Relaxed structures: TiZn2

Films of TiZn2 with (10-10) faces were cut to different thicknesses. Each has the bulk's composition, and bare surfaces. The in-plane lattice was held at the bulk's, and all atoms relaxed.

TiZn2 (P63/mmc), spin-polarized, relaxed in PBEsol:
{"group": "P6_3/mmc", "cell": {"a": 4.993, "c": 8.022}, "sites": [["Ti", "4f", "1/3", "2/3", 0.0669], ["Zn", "2a", 0, 0, 0], ["Zn", "6h", 0.1718, 0.3436, 0.75]]}

The (10-10) surface of TiZn2 (P63/mmc), 4.3 Å film, spin-polarized, relaxed in PBEsol:
12
Lattice="4.993 0 0 0 8.0224 0 0 0 15.9712" pbc="T T F"
Zn 2.497 2.006 6.403
Ti 0 0.566 6.824
Ti 0 3.445 6.824
Zn 1.212 6.017 7.089
Zn 3.781 6.017 7.089
Zn 2.497 0 7.986
Zn 2.497 4.011 7.986
Zn 1.212 2.006 8.882
Zn 3.781 2.006 8.882
Ti 0 4.577 9.147
Ti 0 7.456 9.147
Zn 2.497 6.017 9.568

The (10-10) surface of TiZn2 (P63/mmc), 4.3 Å film, spin-polarized, relaxed in r2SCAN (doubtful):
12
Lattice="5.0208 0 0 0 8.1094 0 0 0 15.9712" pbc="T T F"
Zn 2.51 2.027 6.388
Ti 0 0.591 6.781
Ti 0 3.464 6.781
Zn 1.218 6.082 7.108
Zn 3.803 6.082 7.108
Zn 2.51 0 7.986
Zn 2.51 4.055 7.986
Zn 1.218 2.027 8.863
Zn 3.803 2.027 8.863
Ti 0 4.646 9.19
Ti 0 7.518 9.19
Zn 2.51 6.082 9.583

The (10-10) surface of TiZn2 (P63/mmc), 8.6 Å film, spin-polarized, relaxed in PBEsol:
24
Lattice="4.993 0 0 0 8.0224 0 0 0 20.2953" pbc="T T F"
Zn 2.497 2.006 6.372
Ti 0 0.619 6.781
Ti 0 3.392 6.781
Zn 1.189 6.017 7.149
Zn 3.804 6.017 7.149
Zn 2.497 4.026 7.95
Zn 2.497 8.008 7.95
Zn 1.244 2.006 8.79
Zn 3.749 2.006 8.79
Ti 0 4.5 9.378
Zn 2.497 6.017 9.428
Ti 0 7.534 9.378
Ti 2.497 0.488 10.917
Zn 0 2.006 10.867
Ti 2.497 3.523 10.917
Zn 1.252 6.017 11.505
Zn 3.741 6.017 11.505
Zn 0 0.014 12.346
Zn 0 3.997 12.346
Zn 1.308 2.006 13.146
Zn 3.685 2.006 13.146
Ti 2.497 4.631 13.515
Ti 2.497 7.403 13.515
Zn 0 6.017 13.924

The (10-10) surface of TiZn2 (P63/mmc), 8.6 Å film, spin-polarized, relaxed in r2SCAN:
24
Lattice="5.0208 0 0 0 8.1094 0 0 0 20.2953" pbc="T T F"
Zn 2.51 2.027 6.378
Ti 0 0.622 6.757
Ti 0 3.433 6.757
Zn 1.195 6.082 7.13
Zn 3.825 6.082 7.13
Zn 2.51 4.078 7.93
Zn 2.51 8.086 7.93
Zn 1.255 2.027 8.782
Zn 3.766 2.027 8.782
Ti 0 4.546 9.377
Zn 2.51 6.082 9.425
Ti 0 7.618 9.377
Ti 2.51 0.491 10.919
Zn 0 2.027 10.871
Ti 2.51 3.563 10.919
Zn 1.256 6.082 11.514
Zn 3.765 6.082 11.514
Zn 0 0.023 12.365
Zn 0 4.031 12.365
Zn 1.315 2.027 13.165
Zn 3.706 2.027 13.165
Ti 2.51 4.677 13.538
Ti 2.51 7.487 13.538
Zn 0 6.082 13.917

The (10-10) surface of TiZn2 (P63/mmc), 13.0 Å film, spin-polarized, relaxed in PBEsol:
36
Lattice="4.993 0 0 0 8.0224 0 0 0 24.6193" pbc="T T F"
Zn 2.497 2.006 6.364
Ti 0 0.617 6.766
Ti 0 3.394 6.766
Zn 1.19 6.017 7.167
Zn 3.803 6.017 7.167
Zn 2.497 4.027 7.952
Zn 2.497 8.006 7.952
Zn 1.24 2.006 8.774
Zn 3.753 2.006 8.774
Ti 0 4.501 9.371
Zn 2.497 6.017 9.449
Ti 0 7.533 9.371
Ti 2.497 0.53 10.886
Zn 0 2.006 10.851
Ti 2.497 3.481 10.886
Zn 1.28 6.017 11.54
Zn 3.713 6.017 11.54
Zn 0 0 12.31
Zn 0 4.011 12.31
Zn 1.28 2.006 13.079
Zn 3.713 2.006 13.079
Ti 2.497 4.542 13.733
Ti 2.497 7.492 13.733
Zn 0 6.017 13.769
Ti 0 0.49 15.248
Zn 2.497 2.006 15.17
Ti 0 3.521 15.248
Zn 1.24 6.017 15.846
Zn 3.753 6.017 15.846
Zn 2.497 0.016 16.668
Zn 2.497 3.995 16.668
Zn 1.19 2.006 17.453
Zn 3.803 2.006 17.453
Ti 0 4.628 17.853
Ti 0 7.405 17.853
Zn 2.497 6.017 18.255

The (10-10) surface of TiZn2 (P63/mmc), 13.0 Å film, spin-polarized, relaxed in r2SCAN:
36
Lattice="5.0208 0 0 0 8.1094 0 0 0 24.6193" pbc="T T F"
Zn 2.51 2.027 6.36
Ti 0 0.619 6.729
Ti 0 3.436 6.729
Zn 1.195 6.082 7.13
Zn 3.826 6.082 7.13
Zn 2.51 4.081 7.919
Zn 2.51 8.083 7.919
Zn 1.251 2.027 8.752
Zn 3.77 2.027 8.752
Ti 0 4.547 9.368
Zn 2.51 6.082 9.431
Ti 0 7.617 9.368
Zn 0 2.027 10.846
Ti 2.51 0.532 10.875
Ti 2.51 3.523 10.875
Zn 1.285 6.082 11.538
Zn 3.736 6.082 11.538
Zn 0 0 12.31
Zn 0 4.055 12.31
Zn 1.285 2.027 13.081
Zn 3.736 2.027 13.081
Ti 2.51 4.587 13.744
Ti 2.51 7.577 13.744
Zn 0 6.082 13.773
Zn 2.51 2.027 15.189
Ti 0 0.493 15.252
Ti 0 3.562 15.252
Zn 1.251 6.082 15.867
Zn 3.77 6.082 15.867
Zn 2.51 0.026 16.7
Zn 2.51 4.029 16.7
Zn 1.195 2.027 17.49
Zn 3.826 2.027 17.49
Ti 0 4.674 17.891
Ti 0 7.49 17.891
Zn 2.51 6.082 18.26
